Monoclinic CoCu5 from first principles

The starting structure is that of Cu (Fm-3m), with 1/6 of the Cu replaced by Co in one ordered arrangement.

Method
PBEsol: plane-wave DFT (VASP), gave the structure
MACE-MPA-0: machine-learned potential, relaxed for itself
r2SCAN: meta-GGA DFT (VASP), at the PBEsol geometry

Computing times, on virtual CPUs of a shared server
Method | k-points | One run
PBEsol (VASP) | 8×14×6 | 4 min on 4 CPUs
r2SCAN (VASP) | 8×14×6 | 31 min on 12 CPUs
MACE-MPA-0 | n/a | under 1 s on 1 CPU
One run is the wall time to compute the 6-atom cell from scratch, at fixed geometry with those k-points, plus any analysis of its bands, orbitals and charges, which differs between methods.

The density of states is a broadened average over interpolated bands, and can be 20% or more from the value at the Fermi level itself. Bulk CoCu5 was computed with parallel spins. At its relaxed geometry under PBEsol, one antiparallel start ends about 150 meV per magnetic atom higher, and no other order was tried.

Structure
{"space_group": "P2/m (No. 10)", "abc_angstrom": [4.384, 2.473, 6.179], "angles": [90, 90.37, 90], "sites": [["Co", "1f", 0, 0.5, 0.5], ["Cu", "2m", 0.1664, 0, 0.1692], ["Cu", "1g", 0.5, 0, 0.5], ["Cu", "2n", 0.6676, 0.5, 0.1667]]}

Stability
At 0 K, MACE-MPA-0 finds no imaginary vibration in a supercell of 48 atoms. In PBEsol it is unstable against its elements.

Properties
Property | PBEsol | MACE-MPA-0 | r2SCAN
Formation energy (eV/atom) | 0.081 | 0.085 | n/a
Spin moment per atom (μB) | 0.22 | n/a | 0.29
Volume per atom (Å³) | 11.16 | 11.83 | n/a
Bulk modulus (GPa) | n/a | 139 | n/a
Density of states at E_F (states/eV per atom) | 0.54 | n/a | 0.47

It has no band gap in PBEsol, and the states at the Fermi level are mainly Co d and Cu d.